Monoclinic FeO2Br from first principles

FeO2Br was derived from FeO2I (R-3m) by replacing I by Br.

Structure relaxed by r2SCAN in the program VASP. Also run on that structure: optPBE-vdW (VASP). Relaxed separately: PBEsol (VASP).

Computing times, on virtual CPUs of a shared AMD EPYC server
Method | k-points | One run
r2SCAN (VASP) | 11×6×11 | not given
r2SCAN (GPAW) | 11×6×11 | 38 min on 8 CPUs
PBEsol (VASP) | 11×6×11 | not given
optPBE-vdW (VASP) | 11×6×11 | not given
HSE06 (VASP) | 6×3×6 | not given
PBEsol+DMFT (w2dynamics) | 12×12×6 | not given
One run is the wall time to compute the 8-atom cell from scratch, at fixed geometry with those k-points, plus any analysis of its bands, orbitals and charges, which differs between methods. DMFT's k-points and times are for primitive cells, which can have fewer atoms, and one run covers its bands and all the iterations of its loop.

The cell's proportions changed by 38% as it relaxed. r2SCAN tends to overstate a metal's moments. r2SCAN often misses the gap of magnetic compounds like this one. The formation energy's elemental references include the Br2 molecule. optPBE-vdW is a nonlocal van der Waals functional whose exchange was fitted to molecular dimers. The density of states is a broadened average over interpolated bands, and can be 20% or more from the value at the Fermi level itself. Bulk FeO2Br was computed with one antiparallel order, which can lower its symmetry. At its relaxed geometry under PBEsol, the parallel order ends about 90 meV per magnetic atom higher, and no other order was tried.

The crystal is monoclinic (C2/m). Its 8-atom cell in extended XYZ format, in Å:
8
Lattice="-3.1959 0 0 0 -5.5776 -0.4357 1.5979 1.4067 6.0036" pbc="T T T"
O -1.598 -1.027 0.86
O -1.598 -0.355 4.927
O 0 -3.816 0.641
O 0 -3.144 4.708
Fe 0 0 0
Fe -1.598 -2.789 -0.218
Br -1.598 -0.691 2.893
Br 0 -3.48 2.675

Formation energy (eV/atom): r2SCAN gives −0.817, PBEsol gives −0.658
Volume per atom (Å³): r2SCAN gives 13.13, PBEsol gives 12.85
Density of states within 0.4 eV of E_F (states/eV per atom): r2SCAN gives 0.60, PBEsol gives 0.86, optPBE-vdW gives 0.85

It has no band gap in r2SCAN, and the states at the Fermi level are mainly Fe d. The machine-learned potential MACE-MPA-0 has no result, as it relaxes the parent to another structure. Dynamical mean-field theory (PBEsol+DMFT in w2dynamics; U = 7.2 eV and J = 0.82 eV on Fe d; a static U of 3 eV on Br p and 8 eV on O p) describes the paramagnet at 600 K. Such results depend on U and J, and a gap is typically 0.6 eV off. The paramagnet is an insulator, whose gap is set by a wide band with few states. It has a gap of about 2.3 eV and unscreened d moments of up to 4.8 μB.